Crystal record: Ba3RaF8 (Pm-3m)

Ba3RaF8 was modelled from RaF2 (Fm-3m) by replacing 75% of the Ra by Ba in an ordered pattern.

Structure relaxed by HSE06 in our DFT code. Relaxed separately: r2SCAN (our DFT code), the machine-learned potential PET-MAD-S 1.6 and r2SCAN+D3(BJ) (our DFT code).

Computing times, on virtual CPUs of a shared AMD EPYC server
Method | k-points | One run
HSE06 (our DFT code) | 4×4×4 | 56 s on 4 CPUs
r2SCAN (our DFT code) | 4×4×4 | 24 s on 1 CPU
r2SCAN+D3(BJ) (our DFT code) | 4×4×4 | 21 s on 1 CPU
HISS (our DFT code) | 3×3×3 | 47 s on 2 CPUs
HSE06+BSE (VASP) | 3×3×3 | not given
PET-MAD-S 1.6 | n/a | under 1 s on 1 CPU
One run is the wall time to compute the 12-atom cell from scratch, at fixed geometry with those k-points, plus any analysis of its bands, orbitals and charges, which differs between methods. Semilocal runs correct the energies, forces and stresses of HISS (our DFT code) for a coarse k-mesh, and a single run's time leaves them out. The time of a method with +BSE in its name includes its semilocal bands and screening, but not the run whose gap it borrows.

Spin-orbit coupling is left out of the properties listed below, though the crystal holds Ra.

The crystal is cubic (Pm-3m). Its primitive cell in extended XYZ format, in Å:
12
Lattice="0 6.2558 0 0 0 6.2558 6.2558 0 0" pbc="T T T"
F 1.585 1.543 1.543
F 4.671 1.543 4.713
F 4.671 4.713 1.543
F 1.585 4.713 4.713
F 4.671 4.713 4.713
F 1.585 4.713 1.543
F 1.585 1.543 4.713
F 4.671 1.543 1.543
Ba 0 0 0
Ba 3.128 0 3.128
Ba 3.128 3.128 0
Ra 0 3.128 3.128

Ba has 8 F at 2.70 Å; Ra has 8 F at 2.74 Å.

At 0 K, PBEsol in our DFT code finds no imaginary vibration at the zone centre.

Band gap (eV): HSE06 gives 8.31, r2SCAN gives 7.01, r2SCAN+D3(BJ) gives 7.04
Volume per atom (Å³): HSE06 gives 20.40, r2SCAN gives 20.29, PET-MAD-S 1.6 gives 20.32, r2SCAN+D3(BJ) gives 20.10
Mean static permittivity: r2SCAN+D3(BJ) gives 7.6
Bulk modulus (GPa): HSE06 gives 56, r2SCAN gives 60, PET-MAD-S 1.6 gives 59
Harmonic-mean electron mass (m_e): r2SCAN gives 0.500, r2SCAN+D3(BJ) gives 0.500
Harmonic-mean hole mass (m_e): r2SCAN gives 3.04, r2SCAN+D3(BJ) gives 2.99
Mean electronic permittivity: r2SCAN+D3(BJ) gives 2.29

In HSE06 the gap is indirect. Excitons were added by the Bethe-Salpeter equation (HSE06+BSE, in VASP), on PBEsol bands moved rigidly to the gap of HSE06. The equation's k-mesh and limited bands can put its refractive index 5% off, or 10% near the absorption edge. HSE06's gap is often 1 to 3 eV too narrow in a wide-gap crystal, and about 1 eV in a thin film, which puts the excitons too low by as much, and an index up to 15% too high. In HSE06+BSE, the mean refractive index at 589 nm is 1.60.